Crystal record: NdIrAuSi3 (P-6m2)

This crystal was built from NdCoAuSi3 (P-6m2; itself made from NdNi2Al3 by substitution) by replacing Co by Ir.

Method
VASP relaxed the cell in PBE, with PBE PAW potentials (Si, Nd, Ir, Au), a 500 eV cutoff, Gaussian smearing of 0.1 eV. A copy was also relaxed with the machine-learned potential MACE-MPA-0 and LAK (VASP).

Computing times, on virtual CPUs of a shared server
Method | k-points | One run
PBE (VASP) | 9×9×10 | 2.1 min on 4 CPUs
LAK (VASP) | 9×9×10 | 4.1 min on 16 CPUs
MACE-MPA-0 | n/a | under 1 s on 1 CPU
One run is the wall time to compute the 6-atom cell from scratch, at fixed geometry with those k-points, plus any analysis of its bands, orbitals and charges, which differs between methods.

A machine-learned potential finds that this structure, once disturbed, distorts and gains at least 81 meV per atom. The density of states is a broadened average over interpolated bands, and can be 20% or more from the value at the Fermi level itself. PBE: Without U the 4f levels lie too near the Fermi level. LAK: Without U the 4f levels lie too near the Fermi level. Bulk NdIrAuSi3 was computed with parallel spins. At its relaxed geometry under PBE, one antiparallel start ends within 15 meV per magnetic atom, so the true order is left open.

Structure
The crystal is hexagonal (P-6m2). Its primitive cell in fractional coordinates:
a, b, c = 5.465, 5.465, 4.072 Å; α, β, γ = 90°, 90°, 120°
Si 0.4946 0.9891 0.5
Si 0.4946 0.5054 0.5
Si 0.0109 0.5054 0.5
Ir 0.3333 0.6667 0
Nd 0 0 0
Au 0.6667 0.3333 0

Stability
At 0 K, MACE-MPA-0 finds it unstable against strain.

Properties
Formation energy (eV/atom): PBE gives −0.402, MACE-MPA-0 gives −0.423
Spin moment per atom (μB): PBE gives 0.57, LAK gives 0.59
Volume per atom (Å³): PBE gives 17.55, MACE-MPA-0 gives 17.67, LAK gives 17.73
Density of states at E_F (states/eV per atom): PBE gives 1.07, LAK gives 0.88

It has no band gap in PBE, and the states at the Fermi level are mainly Nd f. All-electron PBEsol in the program FLEUR disagrees on the density of states at E_F, giving 2.71 states/eV per atom.